Relaxed structures: Mo4S7Se

Biaxial strain was applied to Mo4S7Se in the (100) plane. Positive strain is tensile. Indices refer to the conventional cell of the ordered crystal (Cm). On the hexagonal axes of the simpler crystal in which S and Se aren't told apart, (100) is of the type {0001}. The atoms and the rest of the lattice relaxed, so that the only stress is the imposed one.

Mo4S7Se (Cm), -1.6% biaxial strain in the (100) plane, relaxed in r2SCAN+D3(BJ) (VASP):
{"group": "Cm", "cell": {"a": 25.597, "b": 3.134, "c": 5.426, "beta": 102.23}, "sites": [["Mo", "2a", 0.1229, 0, 0.7872], ["Mo", "2a", 0.1229, 0.5, 0.2916], ["Mo", "2a", 0.3759, 0.5, 0.2095], ["Mo", "2a", 0.376, 0, 0.7093], ["S", "2a", 0.06, 0, 0.393], ["S", "2a", 0.0611, 0.5, 0.8946], ["S", "2a", 0.1854, 0, 0.5186], ["S", "2a", 0.3133, 0.5, 0.4807], ["S", "2a", 0.3134, 0, 0.9797], ["S", "2a", 0.4385, 0, 0.1053], ["S", "2a", 0.4386, 0.5, 0.6052], ["Se", "2a", 0.192, 0.5, 0.0253]]}

Mo4S7Se (Cm), -1.6% biaxial strain in the (100) plane, relaxed in PBE+D3(BJ) (GPAW):
{"group": "Cm", "cell": {"a": 25.056, "b": 3.113, "c": 5.389, "beta": 102.4}, "sites": [["Mo", "2a", 0.1229, 0, 0.7873], ["Mo", "2a", 0.123, 0.5, 0.2916], ["Mo", "2a", 0.3758, 0.5, 0.2094], ["Mo", "2a", 0.3759, 0, 0.7091], ["S", "2a", 0.0582, 0, 0.3911], ["S", "2a", 0.0591, 0.5, 0.8928], ["S", "2a", 0.1875, 0, 0.5206], ["S", "2a", 0.3113, 0.5, 0.4789], ["S", "2a", 0.3114, 0, 0.9776], ["S", "2a", 0.4403, 0, 0.1072], ["S", "2a", 0.4404, 0.5, 0.607], ["Se", "2a", 0.1942, 0.5, 0.0274]]}

Mo4S7Se (Cm), -0.8% biaxial strain in the (100) plane, relaxed in r2SCAN+D3(BJ) (VASP):
{"group": "Cm", "cell": {"a": 25.524, "b": 3.16, "c": 5.47, "beta": 102.36}, "sites": [["Mo", "2a", 0.1229, 0, 0.7869], ["Mo", "2a", 0.1229, 0.5, 0.2918], ["Mo", "2a", 0.3759, 0.5, 0.2095], ["Mo", "2a", 0.376, 0, 0.7094], ["S", "2a", 0.0602, 0, 0.393], ["S", "2a", 0.0612, 0.5, 0.8948], ["S", "2a", 0.1853, 0, 0.5184], ["S", "2a", 0.3134, 0.5, 0.4809], ["S", "2a", 0.3135, 0, 0.98], ["S", "2a", 0.4384, 0, 0.1052], ["S", "2a", 0.4384, 0.5, 0.6051], ["Se", "2a", 0.1919, 0.5, 0.025]]}

Mo4S7Se (Cm), -0.8% biaxial strain in the (100) plane, relaxed in PBE+D3(BJ) (GPAW):
{"group": "Cm", "cell": {"a": 24.996, "b": 3.138, "c": 5.433, "beta": 102.54}, "sites": [["Mo", "2a", 0.1229, 0, 0.7871], ["Mo", "2a", 0.123, 0.5, 0.2918], ["Mo", "2a", 0.3758, 0.5, 0.2094], ["Mo", "2a", 0.3759, 0, 0.7091], ["S", "2a", 0.0584, 0, 0.3911], ["S", "2a", 0.0594, 0.5, 0.893], ["S", "2a", 0.1873, 0, 0.5205], ["S", "2a", 0.3114, 0.5, 0.479], ["S", "2a", 0.3116, 0, 0.9777], ["S", "2a", 0.4402, 0, 0.107], ["S", "2a", 0.4402, 0.5, 0.6069], ["Se", "2a", 0.194, 0.5, 0.0272]]}

Mo4S7Se (Cm), +0.8% biaxial strain in the (100) plane, relaxed in r2SCAN+D3(BJ) (VASP):
{"group": "Cm", "cell": {"a": 25.394, "b": 3.211, "c": 5.559, "beta": 102.63}, "sites": [["Mo", "2a", 0.1229, 0, 0.7866], ["Mo", "2a", 0.1229, 0.5, 0.2923], ["Mo", "2a", 0.3759, 0.5, 0.2094], ["Mo", "2a", 0.3759, 0, 0.7093], ["S", "2a", 0.0604, 0, 0.3933], ["S", "2a", 0.0616, 0.5, 0.8953], ["S", "2a", 0.1851, 0, 0.5182], ["S", "2a", 0.3137, 0.5, 0.4811], ["S", "2a", 0.3138, 0, 0.9802], ["S", "2a", 0.4381, 0, 0.1049], ["S", "2a", 0.4381, 0.5, 0.6048], ["Se", "2a", 0.1916, 0.5, 0.0247]]}

Mo4S7Se (Cm), +0.8% biaxial strain in the (100) plane, relaxed in PBE+D3(BJ) (GPAW):
{"group": "Cm", "cell": {"a": 24.88, "b": 3.189, "c": 5.52, "beta": 102.81}, "sites": [["Mo", "2a", 0.1229, 0, 0.7867], ["Mo", "2a", 0.123, 0.5, 0.2922], ["Mo", "2a", 0.3758, 0.5, 0.2094], ["Mo", "2a", 0.3759, 0, 0.7091], ["S", "2a", 0.0587, 0, 0.3914], ["S", "2a", 0.0598, 0.5, 0.8935], ["S", "2a", 0.187, 0, 0.5202], ["S", "2a", 0.3117, 0.5, 0.4793], ["S", "2a", 0.3119, 0, 0.9781], ["S", "2a", 0.4398, 0, 0.1067], ["S", "2a", 0.4399, 0.5, 0.6066], ["Se", "2a", 0.1936, 0.5, 0.0268]]}

Mo4S7Se (Cm), +1.6% biaxial strain in the (100) plane, relaxed in r2SCAN+D3(BJ) (VASP):
{"group": "Cm", "cell": {"a": 25.329, "b": 3.236, "c": 5.603, "beta": 102.76}, "sites": [["Mo", "2a", 0.1229, 0, 0.7865], ["Mo", "2a", 0.123, 0.5, 0.2926], ["Mo", "2a", 0.3759, 0.5, 0.2093], ["Mo", "2a", 0.3759, 0, 0.7092], ["S", "2a", 0.0605, 0, 0.3934], ["S", "2a", 0.0618, 0.5, 0.8956], ["S", "2a", 0.185, 0, 0.5182], ["S", "2a", 0.3138, 0.5, 0.4811], ["S", "2a", 0.3139, 0, 0.9802], ["S", "2a", 0.4379, 0, 0.1046], ["S", "2a", 0.438, 0.5, 0.6046], ["Se", "2a", 0.1914, 0.5, 0.0247]]}

Mo4S7Se (Cm), +1.6% biaxial strain in the (100) plane, relaxed in PBE+D3(BJ) (GPAW):
{"group": "Cm", "cell": {"a": 24.825, "b": 3.214, "c": 5.564, "beta": 102.94}, "sites": [["Mo", "2a", 0.1229, 0, 0.7866], ["Mo", "2a", 0.123, 0.5, 0.2925], ["Mo", "2a", 0.3758, 0.5, 0.2093], ["Mo", "2a", 0.3759, 0, 0.7091], ["S", "2a", 0.0588, 0, 0.3916], ["S", "2a", 0.06, 0.5, 0.8938], ["S", "2a", 0.1869, 0, 0.5202], ["S", "2a", 0.3119, 0.5, 0.4793], ["S", "2a", 0.312, 0, 0.9782], ["S", "2a", 0.4396, 0, 0.1064], ["S", "2a", 0.4397, 0.5, 0.6063], ["Se", "2a", 0.1935, 0.5, 0.0267]]}

Mo4S7Se (Cm), +1.6% biaxial strain in the (100) plane, other dimensions held, relaxed in r2SCAN+D3(BJ) (VASP):
{"group": "Cm", "cell": {"a": 25.477, "b": 3.236, "c": 5.603, "beta": 102.69}, "sites": [["Mo", "2a", 0.123, 0, 0.7869], ["Mo", "2a", 0.123, 0.5, 0.2929], ["Mo", "2a", 0.3758, 0.5, 0.209], ["Mo", "2a", 0.3759, 0, 0.7089], ["S", "2a", 0.0609, 0, 0.3941], ["S", "2a", 0.0622, 0.5, 0.8962], ["S", "2a", 0.1846, 0, 0.5182], ["S", "2a", 0.3141, 0.5, 0.4811], ["S", "2a", 0.3142, 0, 0.9802], ["S", "2a", 0.4376, 0, 0.104], ["S", "2a", 0.4376, 0.5, 0.6039], ["Se", "2a", 0.1911, 0.5, 0.0246]]}

Mo4S7Se (Cm), +1.6% biaxial strain in the (100) plane, other dimensions held, relaxed in PBE+D3(BJ) (GPAW):
{"group": "Cm", "cell": {"a": 24.956, "b": 3.214, "c": 5.564, "beta": 102.87}, "sites": [["Mo", "2a", 0.1229, 0, 0.7866], ["Mo", "2a", 0.123, 0.5, 0.2925], ["Mo", "2a", 0.3758, 0.5, 0.2093], ["Mo", "2a", 0.3759, 0, 0.7091], ["S", "2a", 0.0591, 0, 0.3919], ["S", "2a", 0.0603, 0.5, 0.8941], ["S", "2a", 0.1865, 0, 0.5198], ["S", "2a", 0.3122, 0.5, 0.4796], ["S", "2a", 0.3123, 0, 0.9786], ["S", "2a", 0.4393, 0, 0.1061], ["S", "2a", 0.4394, 0.5, 0.606], ["Se", "2a", 0.1931, 0.5, 0.0264]]}
